Computed properties of CoPdTe4 (P2/m)

The starting structure is that of PdTe2 (P-3m1), with half of the Pd replaced by Co in one ordered arrangement.

Method
The geometry is from LDA (420 eV cutoff) under symmetry constraints. Single-point runs followed with r2SCAN. Values from the machine-learned potential PET-OMat-S follow a separate relaxation.

Computing times, on virtual CPUs of a shared Intel Xeon (Granite Rapids) server
Method | k-points | One run
LDA | 8×10×6 | 3.6 min on 1 CPU
r2SCAN | 8×10×6 | 2.4 min on 1 CPU
PET-OMat-S | n/a | under 1 s on 1 CPU
One run is the wall time to compute the 6-atom cell from scratch, at fixed geometry with those k-points, plus any analysis of its bands, orbitals and charges, which differs between methods.

The density of states is a broadened average over interpolated bands, and can be 20% or more from the value at the Fermi level itself. The properties listed below are for a state with no moment on Co. The k-mesh alone can make changes of about 3% in the density of states, so its trend here is hardly resolved.

Properties
Property | LDA | PET-OMat-S | r2SCAN
Formation energy (eV/atom) | −0.322 | −0.283 | n/a
Volume per atom (Å³) | 22.26 | 24.37 | n/a
Bulk modulus (GPa) | n/a | 45 | n/a
Density of states at E_F (states/eV per atom) | 0.42 | n/a | 0.34
Highest phonon at Γ (cm⁻¹) | 251 | 232 | n/a

It has no band gap in LDA, and the states at the Fermi level are mainly Te p and Co d.

Stability
At 0 K, LDA finds no imaginary vibration at the zone centre.

Structure
The crystal is monoclinic, P2/m (No. 10), with a = 5.138 Å, b = 3.836 Å, c = 6.779 Å, β = 90.9°. Its sites are Co 1a (0, 0, 0); Pd 1f (0, 1/2, 1/2); Te 2n (0.750, 1/2, 0.148), 2m (0.257, 0, 0.316).